Relaxed structures: Hf5ZrN6

Shear strain was applied to Hf5ZrN6 between [010] and [001]. The strain is the decrease of the right angle between them, in hundredths of a radian. Indices refer to the conventional cell of the ordered crystal (P2/m). On the cubic axes of the simpler crystal in which Zr and Hf aren't told apart, [001] is of the type <111> and [010] is of the type <110>. Only the atoms relaxed in the strained cells.

Hf5ZrN6 (P2/m), +1.12% shear strain between [010] and [001], relaxed in PBEsol (VASP):
{"group": "P-1", "cell": {"a": 3.185, "b": 5.512, "c": 7.795, "alpha": 89.95, "beta": 89.36, "gamma": 90.0}, "sites": [["Hf", "1e", 0.5, 0.5, 0], ["Hf", "2i", 0.0002, 0.6676, 0.6659], ["Hf", "2i", 0.4998, 0.1656, 0.6681], ["N", "1b", 0, 0, 0.5], ["N", "1h", 0.5, 0.5, 0.5], ["N", "2i", 0.0001, 0.6612, 0.1692], ["N", "2i", 0.4998, 0.8278, 0.8284], ["Zr", "1a", 0, 0, 0]]}

Hf5ZrN6 (P2/m), +1.12% shear strain between [010] and [001], relaxed in PBE (CP2K):
{"group": "P-1", "cell": {"a": 3.21, "b": 5.559, "c": 7.858, "alpha": 89.94, "beta": 89.36, "gamma": 90.0}, "sites": [["Hf", "1e", 0.5, 0.5, 0], ["Hf", "2i", 0.0002, 0.6677, 0.6658], ["Hf", "2i", 0.4997, 0.1651, 0.6686], ["N", "1b", 0, 0, 0.5], ["N", "1h", 0.5, 0.5, 0.5], ["N", "2i", 0.0002, 0.6592, 0.1701], ["N", "2i", 0.4999, 0.8256, 0.8266], ["Zr", "1a", 0, 0, 0]]}

Hf5ZrN6 (P2/m), +2.25% shear strain between [010] and [001], relaxed in PBEsol (VASP):
{"group": "P-1", "cell": {"a": 3.185, "b": 5.512, "c": 7.796, "alpha": 89.95, "beta": 88.71, "gamma": 90.0}, "sites": [["Hf", "1e", 0.5, 0.5, 0], ["Hf", "2i", 0.0003, 0.6676, 0.6659], ["Hf", "2i", 0.4997, 0.1655, 0.6681], ["N", "1b", 0, 0, 0.5], ["N", "1h", 0.5, 0.5, 0.5], ["N", "2i", 0.0003, 0.6612, 0.1692], ["N", "2i", 0.4996, 0.8278, 0.8285], ["Zr", "1a", 0, 0, 0]]}

Hf5ZrN6 (P2/m), +2.25% shear strain between [010] and [001], relaxed in PBE (CP2K):
{"group": "P-1", "cell": {"a": 3.21, "b": 5.559, "c": 7.859, "alpha": 89.94, "beta": 88.71, "gamma": 90.0}, "sites": [["Hf", "1e", 0.5, 0.5, 0], ["Hf", "2i", 0.0004, 0.6677, 0.6658], ["Hf", "2i", 0.4994, 0.1651, 0.6687], ["N", "1b", 0, 0, 0.5], ["N", "1h", 0.5, 0.5, 0.5], ["N", "2i", 0.0004, 0.6592, 0.1701], ["N", "2i", 0.4997, 0.8256, 0.8266], ["Zr", "1a", 0, 0, 0]]}

Hf5ZrN6 (P2/m), +3.38% shear strain between [010] and [001], relaxed in PBEsol (VASP):
{"group": "P-1", "cell": {"a": 3.185, "b": 5.512, "c": 7.796, "alpha": 89.95, "beta": 88.06, "gamma": 90.0}, "sites": [["Hf", "1e", 0.5, 0.5, 0], ["Hf", "2i", 0.0005, 0.6675, 0.6659], ["Hf", "2i", 0.4995, 0.1655, 0.6681], ["N", "1b", 0, 0, 0.5], ["N", "1h", 0.5, 0.5, 0.5], ["N", "2i", 0.0004, 0.6612, 0.1692], ["N", "2i", 0.4994, 0.8277, 0.8285], ["Zr", "1a", 0, 0, 0]]}

Hf5ZrN6 (P2/m), +3.38% shear strain between [010] and [001], relaxed in PBE (CP2K):
{"group": "P-1", "cell": {"a": 3.21, "b": 5.559, "c": 7.859, "alpha": 89.94, "beta": 88.06, "gamma": 90.0}, "sites": [["Hf", "1e", 0.5, 0.5, 0], ["Hf", "2i", 0.0006, 0.6677, 0.6657], ["Hf", "2i", 0.4992, 0.165, 0.6687], ["N", "1b", 0, 0, 0.5], ["N", "1h", 0.5, 0.5, 0.5], ["N", "2i", 0.0006, 0.6592, 0.1701], ["N", "2i", 0.4996, 0.8255, 0.8266], ["Zr", "1a", 0, 0, 0]]}
